Tetragonal CuAuIn4 from first principles

CuAuIn4 was modelled from NiAuIn4 (P4/mmm) by replacing Ni by Cu.

We optimised the atoms and lattice with plane-wave r2SCAN in our DFT code, keeping the symmetry. For comparison we relaxed it with PBEsol (our DFT code).

Computing times, on virtual CPUs of a shared Intel Xeon server
Method | k-points | One run
r2SCAN (our DFT code) | 8×8×5 | 69 s on 1 CPU
PBEsol (our DFT code) | 8×8×5 | 54 s on 1 CPU
OFR2 (VASP) | 8×8×5 | not given
LAK (VASP) | 8×8×5 | not given
HSE06 (our DFT code) | 7×7×4 | 90 s on 4 CPUs
HSEsol+SOC (our DFT code) | 7×7×4 | 4.6 min on 12 CPUs
One run is the wall time to compute the 6-atom cell from scratch, at fixed geometry with those k-points, plus any analysis of its bands, orbitals and charges, which differs between methods.

The plasma energy is the unscreened one, from the bands' slopes on the Fermi surface, which was sampled on a fine grid of its own, and not on the k-mesh. It is not the plasmon's energy, which is shifted by transitions between bands. Among metals that have been measured, Drude fits to optical data mostly come within 10% of such values for simple and noble metals. They are up to about 40% lower for transition metals and their compounds, and lower still for strongly correlated ones. The mean over directions is a root mean square. Spin-orbit coupling can matter with Au: in tests on metals with 5d elements, it lowered the plasma energy by 5% typically and 17% at most. The resistivity is only the part that phonons cause in a perfect, ordered crystal, by the Boltzmann equation with harmonic phonons and no thermal expansion. In tests, half of 74 compounds measured 1.1 to 2 times r2SCAN's value, or 1.2 to 2.1 times PBEsol's, in part from their defects. A quarter measured more, carbides often several times as much, and a few about a third less than was computed. Spin-orbit coupling is left out, and can matter with Au: in tests with Ta, W, Re, Ir and Pt, leaving it out put the resistivity 4 to 36% low. The mean over directions is the inverse of the mean conductivity, and is near a polycrystal's value.

The crystal is tetragonal (P4/mmm). Its primitive cell in extended XYZ format, in Å:
6
Lattice="4.5299 0 0 0 4.5299 0 0 0 6.4932" pbc="T T T"
Cu 0 0 0
In 0 2.265 1.545
In 0 2.265 4.948
In 2.265 0 1.545
In 2.265 0 4.948
Au 2.265 2.265 3.247

At 0 K, r2SCAN finds no imaginary vibration in a supercell of 108 atoms.

Property | Method and value
Formation energy (eV/atom) | r2SCAN gives −0.190, PBEsol gives −0.135
Volume per atom (Å³) | r2SCAN gives 22.21, PBEsol gives 21.83
Resistivity from phonons at 300 K (mean over directions), in μΩ cm | r2SCAN gives 7.01, PBEsol gives 6.72
Drude plasma energy (mean over directions), in eV | r2SCAN gives 7.45, PBEsol gives 7.40

It has no band gap in r2SCAN. It has none in HSE06 or HSEsol+SOC either.